Relaxed structures: USn3

Biaxial strain was applied to USn3 in the (110) plane. Positive strain is tensile. The atoms and the rest of the lattice relaxed, so that the only stress is the imposed one.

USn3 (P4/mmm), spin-polarized, relaxed in LDA:
{"group": "P4/mmm", "cell": {"a": 4.512, "c": 4.509}, "sites": [["Sn", "1c", 0.5, 0.5, 0], ["Sn", "2e", 0, 0.5, 0.5], ["U", "1a", 0, 0, 0]]}

USn3 (P4/mmm), +1.5% biaxial strain in the (110) plane, spin-polarized, relaxed in PBEsol:
{"group": "Cmmm", "cell": {"a": 6.391, "b": 6.544, "c": 4.61}, "sites": [["Sn", "2b", 0, 0.5, 0], ["Sn", "4f", 0.25, 0.25, 0.5], ["U", "2a", 0, 0, 0]]}

USn3 (P4/mmm), +3% biaxial strain in the (110) plane, spin-polarized, relaxed in PBEsol:
{"group": "Cmmm", "cell": {"a": 6.343, "b": 6.641, "c": 4.678}, "sites": [["Sn", "2b", 0, 0.5, 0], ["Sn", "4f", 0.25, 0.25, 0.5], ["U", "2a", 0, 0, 0]]}

USn3 (P4/mmm), +4.5% biaxial strain in the (110) plane, spin-polarized, relaxed in PBEsol:
{"group": "Cmmm", "cell": {"a": 6.3, "b": 6.738, "c": 4.746}, "sites": [["Sn", "2b", 0, 0.5, 0], ["Sn", "4f", 0.25, 0.25, 0.5], ["U", "2a", 0, 0, 0]]}

USn3 (P4/mmm), +4.5% biaxial strain in the (110) plane, spin-polarized, relaxed in LDA:
{"group": "Cmmm", "cell": {"a": 6.236, "b": 6.668, "c": 4.711}, "sites": [["Sn", "2b", 0, 0.5, 0], ["Sn", "4f", 0.25, 0.25, 0.5], ["U", "2a", 0, 0, 0]]}

USn3 (P4/mmm), +4.5% biaxial strain in the (110) plane, other dimensions held, spin-polarized, relaxed in PBEsol:
{"group": "Cmmm", "cell": {"a": 6.448, "b": 6.738, "c": 4.746}, "sites": [["Sn", "2b", 0, 0.5, 0], ["Sn", "4f", 0.25, 0.25, 0.5], ["U", "2a", 0, 0, 0]]}
